Relaxed structures: In2AlGa5P6Sb2

In In2AlGa5P6Sb2, every Sb atom was replaced by As or Bi. Each began in the structure of In2AlGa5P6Sb2, and the atoms and the lattice relaxed within its symmetry.

In2AlGa5P6As2 (Pm), relaxed in r2SCAN (VASP):
{"group": "Pm", "cell": {"a": 6.878, "b": 3.972, "c": 13.214, "beta": 100.01}, "sites": [["Al", "1b", 0.4984, 0.5, 0.9945], ["As", "1a", 0.6854, 0, 0.0588], ["As", "1b", 0.1865, 0.5, 0.0588], ["Ga", "1a", 0.252, 0, 0.7557], ["Ga", "1a", 0.7495, 0, 0.2474], ["Ga", "1a", 0.9976, 0, 0.9949], ["Ga", "1b", 0.249, 0.5, 0.2473], ["Ga", "1b", 0.7523, 0.5, 0.7558], ["In", "1a", 0.5002, 0, 0.5006], ["In", "1b", 0.0002, 0.5, 0.5006], ["P", "1a", 0.1916, 0, 0.5751], ["P", "1a", 0.4349, 0, 0.3045], ["P", "1a", 0.9379, 0, 0.8133], ["P", "1b", 0.4379, 0.5, 0.813], ["P", "1b", 0.6918, 0.5, 0.5751], ["P", "1b", 0.935, 0.5, 0.3046]]}

In2AlGa5P6As2 (Pm), relaxed in PBEsol (VASP):
{"group": "Pm", "cell": {"a": 6.861, "b": 3.963, "c": 13.182, "beta": 100.02}, "sites": [["Al", "1b", 0.4986, 0.5, 0.9942], ["As", "1a", 0.6864, 0, 0.0593], ["As", "1b", 0.1864, 0.5, 0.0591], ["Ga", "1a", 0.2516, 0, 0.7555], ["Ga", "1a", 0.7494, 0, 0.248], ["Ga", "1a", 0.998, 0, 0.9946], ["Ga", "1b", 0.2489, 0.5, 0.2478], ["Ga", "1b", 0.7523, 0.5, 0.7557], ["In", "1a", 0.5002, 0, 0.5006], ["In", "1b", 0.0002, 0.5, 0.5005], ["P", "1a", 0.1914, 0, 0.5749], ["P", "1a", 0.4347, 0, 0.3047], ["P", "1a", 0.9377, 0, 0.813], ["P", "1b", 0.4375, 0.5, 0.8122], ["P", "1b", 0.6918, 0.5, 0.575], ["P", "1b", 0.9348, 0.5, 0.3049]]}

In2AlGa5P6Bi2 (Pm), relaxed in PBEsol (VASP):
{"group": "Pm", "cell": {"a": 7.047, "b": 4.072, "c": 13.641, "beta": 99.91}, "sites": [["Al", "1b", 0.4928, 0.5, 0.9732], ["Bi", "1a", 0.6859, 0, 0.0639], ["Bi", "1b", 0.1894, 0.5, 0.0624], ["Ga", "1a", 0.2482, 0, 0.7489], ["Ga", "1a", 0.7558, 0, 0.2668], ["Ga", "1a", 0.9902, 0, 0.9763], ["Ga", "1b", 0.2555, 0.5, 0.2655], ["Ga", "1b", 0.7512, 0.5, 0.7492], ["In", "1a", 0.5024, 0, 0.5071], ["In", "1b", 0.0023, 0.5, 0.5065], ["P", "1a", 0.1906, 0, 0.5734], ["P", "1a", 0.4385, 0, 0.3165], ["P", "1a", 0.9335, 0, 0.8018], ["P", "1b", 0.433, 0.5, 0.7986], ["P", "1b", 0.6917, 0.5, 0.5736], ["P", "1b", 0.9389, 0.5, 0.3163]]}

In2AlGa5P6As2 (Pm), held on the lattice of In2AlGa5P6Sb2, relaxed in r2SCAN (VASP):
{"group": "Pm", "cell": {"a": 7.029, "b": 4.059, "c": 13.523, "beta": 100.01}, "sites": [["Al", "1b", 0.4987, 0.5, 0.9943], ["As", "1a", 0.6856, 0, 0.0586], ["As", "1b", 0.1869, 0.5, 0.0586], ["Ga", "1a", 0.2517, 0, 0.755], ["Ga", "1a", 0.7491, 0, 0.2473], ["Ga", "1a", 0.998, 0, 0.9946], ["Ga", "1b", 0.2487, 0.5, 0.2472], ["Ga", "1b", 0.7519, 0.5, 0.755], ["In", "1a", 0.5004, 0, 0.5016], ["In", "1b", 0.0004, 0.5, 0.5015], ["P", "1a", 0.1914, 0, 0.5747], ["P", "1a", 0.4349, 0, 0.3052], ["P", "1a", 0.9378, 0, 0.8132], ["P", "1b", 0.4379, 0.5, 0.8132], ["P", "1b", 0.6916, 0.5, 0.5747], ["P", "1b", 0.935, 0.5, 0.3053]]}

In2AlGa5P6As2 (Pm), held on the lattice of In2AlGa5P6Sb2, relaxed in PBEsol (VASP):
{"group": "Pm", "cell": {"a": 7.006, "b": 4.044, "c": 13.487, "beta": 99.99}, "sites": [["Al", "1b", 0.4984, 0.5, 0.994], ["As", "1a", 0.6862, 0, 0.059], ["As", "1b", 0.1864, 0.5, 0.0589], ["Ga", "1a", 0.2516, 0, 0.7548], ["Ga", "1a", 0.7493, 0, 0.2478], ["Ga", "1a", 0.9978, 0, 0.9944], ["Ga", "1b", 0.2488, 0.5, 0.2477], ["Ga", "1b", 0.7521, 0.5, 0.755], ["In", "1a", 0.5004, 0, 0.5014], ["In", "1b", 0.0003, 0.5, 0.5013], ["P", "1a", 0.1914, 0, 0.5745], ["P", "1a", 0.435, 0, 0.3054], ["P", "1a", 0.9378, 0, 0.8131], ["P", "1b", 0.4377, 0.5, 0.8125], ["P", "1b", 0.6917, 0.5, 0.5746], ["P", "1b", 0.9351, 0.5, 0.3056]]}
